Crystal record: SrHfZn2 (P4/mmm)

The starting structure is that of MgCe (Pm-3m), with Ce replaced by equal parts of Sr and Hf and Mg replaced by Zn in one ordered arrangement.

The geometry is from PBE (Quantum ESPRESSO, 45 Ry cutoff) under symmetry constraints. Values from the machine-learned potential MACE-MPA-0 follow a separate relaxation.

Computing times, on virtual CPUs of a shared server
Method | k-points | One run
PBE (Quantum ESPRESSO) | 10×10×5 | 80 s on 8 CPUs
MACE-MPA-0 | n/a | under 1 s on 1 CPU
One run is the wall time to compute the 4-atom cell from scratch, at fixed geometry with those k-points, plus any analysis of its bands, orbitals and charges, which differs between methods.

The density of states is a broadened average over interpolated bands, and can be 20% or more from the value at the Fermi level itself. The Fermi velocity is from interpolated bands, which at times puts it 10 to 20% too low.

data_SrHfZn2
_symmetry_space_group_name_H-M 'P4/mmm'
_symmetry_Int_Tables_number 123
_cell_length_a 3.477
_cell_length_b 3.477
_cell_length_c 7.438
_cell_angle_alpha 90
_cell_angle_beta 90
_cell_angle_gamma 90
loop_
_atom_site_label
_atom_site_fract_x
_atom_site_fract_y
_atom_site_fract_z
Zn1 0 0 0.3021
Sr1 0.5 0.5 0
Hf1 0.5 0.5 0.5

At 0 K, MACE-MPA-0 finds no imaginary vibration in a supercell of 64 atoms.

Property | PBE | MACE-MPA-0
Formation energy (eV/atom) | −0.088 | −0.097
Volume per atom (Å³) | 22.48 | 22.84
Bulk modulus (GPa) | n/a | 50
Density of states at E_F (states/eV per atom) | 0.61 | n/a
Mean Fermi velocity (10⁵ m/s) | 3.8 | n/a

It has no band gap in PBE.